Computed properties of Hf2TaC3 (I4/mmm)

The starting structure is that of HfC (Fm-3m), with 1/3 of the Hf replaced by Ta in one ordered arrangement.

How was it computed?
PBE: plane-wave DFT (Quantum ESPRESSO), gave the structure
MACE-MPA-0: machine-learned potential, relaxed for itself

Computing times, on virtual CPUs of a shared server
Method | k-points | One run
PBE (Quantum ESPRESSO) | 11×11×11 | 1.8 min on 8 CPUs
MACE-MPA-0 | n/a | under 1 s on 1 CPU
One run is the wall time to compute the 6-atom cell from scratch, at fixed geometry with those k-points, plus any analysis of its bands, orbitals and charges, which differs between methods.

The density of states is a broadened average over interpolated bands, and can be 20% or more from the value at the Fermi level itself. The formation energy's elemental references include diamond-cubic C.

Where are the atoms?
data_Hf2TaC3
_symmetry_space_group_name_H-M 'I4/mmm'
_symmetry_Int_Tables_number 139
_cell_length_a 3.246
_cell_length_b 3.246
_cell_length_c 13.737
_cell_angle_alpha 90
_cell_angle_beta 90
_cell_angle_gamma 90
loop_
_atom_site_label
_atom_site_fract_x
_atom_site_fract_y
_atom_site_fract_z
C1 0 0 0.5
C2 0 0 0.1632
Hf1 0 0 0.3338
Ta1 0 0 0

What does the calculation predict?
Property | Method and value
Formation energy (eV/atom) | PBE gives −0.901, MACE-MPA-0 gives −0.926
Volume per atom (Å³) | PBE gives 12.06, MACE-MPA-0 gives 12.02
Bulk modulus (GPa) | MACE-MPA-0 gives 319
Density of states at E_F (states/eV per atom) | PBE gives 0.22

It has no band gap in PBE, and the states at the Fermi level are mainly C p, Hf d and Ta d.

What is known of its stability?
At 0 K, MACE-MPA-0 finds no imaginary vibration in a supercell of 24 atoms.